Relaxed structures: Sc2GaAlN4

One point defect at a time was put into Sc2GaAlN4: Ga-on-Al antisite; Sc vacancy (site 2 of 2); Ga vacancy. The perfect cell has 32 atoms. Its lattice was held, and the atoms relaxed.

A neutral Ga-on-Al antisite in Sc2GaAlN4 (I-4), 32-atom cell, relaxed in PBEsol (VASP):
{"group": "I-4", "cell": {"a": 6.622, "c": 18.265}, "sites": [["Al", "2a", 0, 0, 0], ["Al", "2c", 0, 0.5, 0.25], ["Al", "2d", 0, 0.5, 0.75], ["Ga", "2b", 0, 0, 0.5], ["Ga", "8g", 0.2483, 0.249, 0.1257], ["N", "8g", 0.0103, 0.735, 0.8103], ["N", "8g", 0.0104, 0.733, 0.3113], ["N", "8g", 0.0106, 0.2394, 0.5631], ["N", "8g", 0.0107, 0.2335, 0.0611], ["Sc", "4e", 0, 0, 0.251], ["Sc", "4f", 0, 0.5, 0.0002], ["Sc", "8g", 0.2484, 0.751, 0.1255]]}

A neutral Sc vacancy (site 2 of 2) in Sc2GaAlN4 (I-4), 32-atom cell, spin-polarized, relaxed in PBEsol (VASP):
{"group": "I-4", "cell": {"a": 6.622, "c": 18.265}, "sites": [["Al", "8g", 0.2362, 0.7598, 0.3716], ["Ga", "4e", 0, 0, 0.2456], ["Ga", "4f", 0, 0.5, 0.5101], ["N", "8g", 0.0075, 0.7676, 0.3092], ["N", "8g", 0.0116, 0.2546, 0.5665], ["N", "8g", 0.0206, 0.758, 0.8167], ["N", "8g", 0.0266, 0.3214, 0.0721], ["Sc", "2b", 0, 0, 0.5], ["Sc", "2c", 0, 0.5, 0.25], ["Sc", "2d", 0, 0.5, 0.75], ["Sc", "8g", 0.2426, 0.7485, 0.1248]]}

A neutral Ga vacancy in Sc2GaAlN4 (I-4), 32-atom cell, spin-polarized, relaxed in PBEsol (VASP):
{"group": "I-4", "cell": {"a": 6.622, "c": 18.265}, "sites": [["Al", "8g", 0.2357, 0.7587, 0.6291], ["Ga", "2b", 0, 0, 0.5], ["Ga", "2c", 0, 0.5, 0.25], ["Ga", "2d", 0, 0.5, 0.75], ["N", "8g", 0.0104, 0.7698, 0.5663], ["N", "8g", 0.0119, 0.2673, 0.8178], ["N", "8g", 0.018, 0.2503, 0.3063], ["N", "8g", 0.028, 0.7013, 0.0743], ["Sc", "4e", 0, 0, 0.2419], ["Sc", "4f", 0, 0.5, 0.5088], ["Sc", "8g", 0.235, 0.7473, 0.3733]]}
